Crystal record: MgGeF6 (P4/mmm)

This crystal was modelled from CdGeF6 (P4/mmm; itself made from AlF3 by substitution) by replacing Cd by Mg.

r2SCAN+D3(BJ): meta-GGA DFT (VASP), gave the structure
PBE+D3(BJ): plane-wave DFT (GPAW), relaxed for itself

Computing times, on virtual CPUs of a shared server
Method | k-points | One run
r2SCAN+D3(BJ) (VASP) | 10×10×5 | not given
r2SCAN+D3(BJ) (GPAW) | 10×10×5 | 3.2 min on 8 CPUs
PBE+D3(BJ) (GPAW) | 10×10×5 | 3.4 min on 2 CPUs
One run is the wall time to compute the 8-atom cell from scratch, at fixed geometry with those k-points, plus any analysis of its bands, orbitals and charges, which differs between methods.

A machine-learned potential finds that this structure, once disturbed, distorts and gains at least 43 meV per atom. The density of states is a broadened average over interpolated bands, and can be 20% or more from the value at the Fermi level itself.

The crystal is tetragonal, P4/mmm (No. 123), with a = 3.771 Å, c = 7.849 Å. Its sites are F 2f (0, 1/2, 0), 2g (0, 0, 0.283), 2e (0, 1/2, 1/2); Ge 1b (0, 0, 1/2); Mg 1a (0, 0, 0).

Property | Method and value
Band gap (eV) | r2SCAN+D3(BJ) gives 0.13, PBE+D3(BJ) gives 0.00
Formation energy (eV/atom) | r2SCAN+D3(BJ) gives −2.871, PBE+D3(BJ) gives −2.612
Volume per atom (Å³) | r2SCAN+D3(BJ) gives 13.95, PBE+D3(BJ) gives 14.89
Density of states at E_F (states/eV per atom) | PBE+D3(BJ) gives 0.14

At 0 K, local-orbital LDA in the program SIESTA finds it unstable, with imaginary vibration at the zone centre (down to 73i cm⁻¹).